Relaxed structures: PtPd2Cu9

A uniaxial stress strained PtPd2Cu9 along [100]. Positive strain is tensile. The atoms and the rest of the lattice relaxed, so that the only stress is the imposed one.

PtPd2Cu9 (P4/mmm), relaxed in PBEsol (VASP):
{"group": "P4/mmm", "cell": {"a": 3.658, "c": 10.995}, "sites": [["Cu", "1c", 0.5, 0.5, 0], ["Cu", "2e", 0, 0.5, 0.5], ["Cu", "2h", 0.5, 0.5, 0.3339], ["Cu", "4i", 0, 0.5, 0.1672], ["Pd", "2g", 0, 0, 0.3337], ["Pt", "1a", 0, 0, 0]]}

PtPd2Cu9 (P4/mmm), -1% uniaxial strain along [100], relaxed in r2SCAN (VASP):
{"group": "Pmmm", "cell": {"a": 3.643, "b": 3.693, "c": 11.101}, "sites": [["Cu", "1d", 0.5, 0, 0.5], ["Cu", "1f", 0.5, 0.5, 0], ["Cu", "1g", 0, 0.5, 0.5], ["Cu", "2r", 0, 0.5, 0.167], ["Cu", "2s", 0.5, 0, 0.167], ["Cu", "2t", 0.5, 0.5, 0.3337], ["Pd", "2q", 0, 0, 0.3337], ["Pt", "1a", 0, 0, 0]]}

PtPd2Cu9 (P4/mmm), -1% uniaxial strain along [100], relaxed in PBEsol (VASP):
{"group": "Pmmm", "cell": {"a": 3.622, "b": 3.674, "c": 11.04}, "sites": [["Cu", "1d", 0.5, 0, 0.5], ["Cu", "1f", 0.5, 0.5, 0], ["Cu", "1g", 0, 0.5, 0.5], ["Cu", "2r", 0, 0.5, 0.1672], ["Cu", "2s", 0.5, 0, 0.1673], ["Cu", "2t", 0.5, 0.5, 0.3339], ["Pd", "2q", 0, 0, 0.3337], ["Pt", "1a", 0, 0, 0]]}

PtPd2Cu9 (P4/mmm), -2% uniaxial strain along [100], relaxed in r2SCAN (VASP):
{"group": "Pmmm", "cell": {"a": 3.606, "b": 3.71, "c": 11.146}, "sites": [["Cu", "1d", 0.5, 0, 0.5], ["Cu", "1f", 0.5, 0.5, 0], ["Cu", "1g", 0, 0.5, 0.5], ["Cu", "2r", 0, 0.5, 0.1669], ["Cu", "2s", 0.5, 0, 0.167], ["Cu", "2t", 0.5, 0.5, 0.3337], ["Pd", "2q", 0, 0, 0.3336], ["Pt", "1a", 0, 0, 0]]}

PtPd2Cu9 (P4/mmm), -2% uniaxial strain along [100], relaxed in PBEsol (VASP):
{"group": "Pmmm", "cell": {"a": 3.585, "b": 3.692, "c": 11.084}, "sites": [["Cu", "1d", 0.5, 0, 0.5], ["Cu", "1f", 0.5, 0.5, 0], ["Cu", "1g", 0, 0.5, 0.5], ["Cu", "2r", 0, 0.5, 0.1672], ["Cu", "2s", 0.5, 0, 0.1673], ["Cu", "2t", 0.5, 0.5, 0.3339], ["Pd", "2q", 0, 0, 0.3337], ["Pt", "1a", 0, 0, 0]]}

PtPd2Cu9 (P4/mmm), -3% uniaxial strain along [100], relaxed in r2SCAN (VASP):
{"group": "Pmmm", "cell": {"a": 3.57, "b": 3.731, "c": 11.19}, "sites": [["Cu", "1d", 0.5, 0, 0.5], ["Cu", "1f", 0.5, 0.5, 0], ["Cu", "1g", 0, 0.5, 0.5], ["Cu", "2r", 0, 0.5, 0.1669], ["Cu", "2s", 0.5, 0, 0.1671], ["Cu", "2t", 0.5, 0.5, 0.3337], ["Pd", "2q", 0, 0, 0.3336], ["Pt", "1a", 0, 0, 0]]}

PtPd2Cu9 (P4/mmm), -3% uniaxial strain along [100], relaxed in PBEsol (VASP):
{"group": "Pmmm", "cell": {"a": 3.549, "b": 3.711, "c": 11.129}, "sites": [["Cu", "1d", 0.5, 0, 0.5], ["Cu", "1f", 0.5, 0.5, 0], ["Cu", "1g", 0, 0.5, 0.5], ["Cu", "2r", 0, 0.5, 0.1672], ["Cu", "2s", 0.5, 0, 0.1674], ["Cu", "2t", 0.5, 0.5, 0.3339], ["Pd", "2q", 0, 0, 0.3337], ["Pt", "1a", 0, 0, 0]]}

PtPd2Cu9 (P4/mmm), -3% uniaxial strain along [100], other dimensions held, relaxed in r2SCAN (VASP):
{"group": "Pmmm", "cell": {"a": 3.57, "b": 3.68, "c": 11.048}, "sites": [["Cu", "1d", 0.5, 0, 0.5], ["Cu", "1f", 0.5, 0.5, 0], ["Cu", "1g", 0, 0.5, 0.5], ["Cu", "2r", 0, 0.5, 0.1673], ["Cu", "2s", 0.5, 0, 0.1674], ["Cu", "2t", 0.5, 0.5, 0.3339], ["Pd", "2q", 0, 0, 0.3338], ["Pt", "1a", 0, 0, 0]]}

PtPd2Cu9 (P4/mmm), -3% uniaxial strain along [100], other dimensions held, relaxed in PBEsol (VASP):
{"group": "Pmmm", "cell": {"a": 3.549, "b": 3.658, "c": 10.995}, "sites": [["Cu", "1d", 0.5, 0, 0.5], ["Cu", "1f", 0.5, 0.5, 0], ["Cu", "1g", 0, 0.5, 0.5], ["Cu", "2r", 0, 0.5, 0.1675], ["Cu", "2s", 0.5, 0, 0.1676], ["Cu", "2t", 0.5, 0.5, 0.334], ["Pd", "2q", 0, 0, 0.3339], ["Pt", "1a", 0, 0, 0]]}
